Tetragonal Ca4Pt2FeNiN2 from first principles

Ca4Pt2FeNiN2 was derived from Ca2PtNiN (P4/mmm) by replacing 50% of the Ni by Fe in an ordered pattern.

Structure relaxed by r2SCAN in our DFT code. Relaxed separately: PBEsol (our DFT code).

Computing times, on virtual CPUs of a shared Intel Xeon server
Method | k-points | One run
r2SCAN (our DFT code) | 6×6×6 | 3 min on 2 CPUs
PBEsol (our DFT code) | 6×6×6 | 2.9 min on 1 CPU
MS-PBEl (VASP) | 6×6×6 | not given
r2SCAN (our DFT code, second run) | 6×6×6 | 1.8 min on 2 CPUs
One run is the wall time to compute the 10-atom cell from scratch, at fixed geometry with those k-points, plus any analysis of its bands, orbitals and charges, which differs between methods.

r2SCAN tends to overstate a metal's moments. Bulk Ca4Pt2FeNiN2 was computed with parallel spins. At its relaxed geometry under PBEsol, the lower of two antiparallel starts ends within 15 meV per magnetic atom, so the true order is left open. That test may not hold for r2SCAN, which finds much larger moments.

The crystal is tetragonal (I4/mmm). Its primitive cell in JSON:
{"lattice_angstrom": [[4.9589, 0.0, 3.5678], [0.0, 4.9589, 3.5678], [0.0, -4.9589, 3.5678]], "species": ["N", "N", "Ca", "Ca", "Ca", "Ca", "Fe", "Ni", "Pt", "Pt"], "fractional": [[0.0, 0.2502, 0.2502], [0.0, 0.7498, 0.7498], [0.0, 0.5, 0.0], [0.0, 0.0, 0.5], [0.5, 0.0, 0.0], [0.5, 0.5, 0.5], [0.0, 0.0, 0.0], [0.0, 0.5, 0.5], [0.5, 0.0, 0.5], [0.5, 0.5, 0.0]]}

Method | Formation energy (eV/atom) | Spin moment per atom (μB) | Volume per atom (Å³) | Bulk modulus (GPa)
r2SCAN | −0.781 | 0.20 | 17.55 | n/a
PBEsol | −0.704 | 0.13 | 16.90 | 92

It has no band gap in r2SCAN. Local-orbital PBEsol in the program CP2K has no result, as it didn't converge within the allowed steps. The hybrid HSE06 in our DFT code has no result, as its electronic state failed the program's own checks.

At 0 K, r2SCAN finds no imaginary vibration at the zone centre. Its r2SCAN energy of mixing from Ca2PtNiN and Ca2PtFeN in the P4/mmm structure is −35 meV/atom.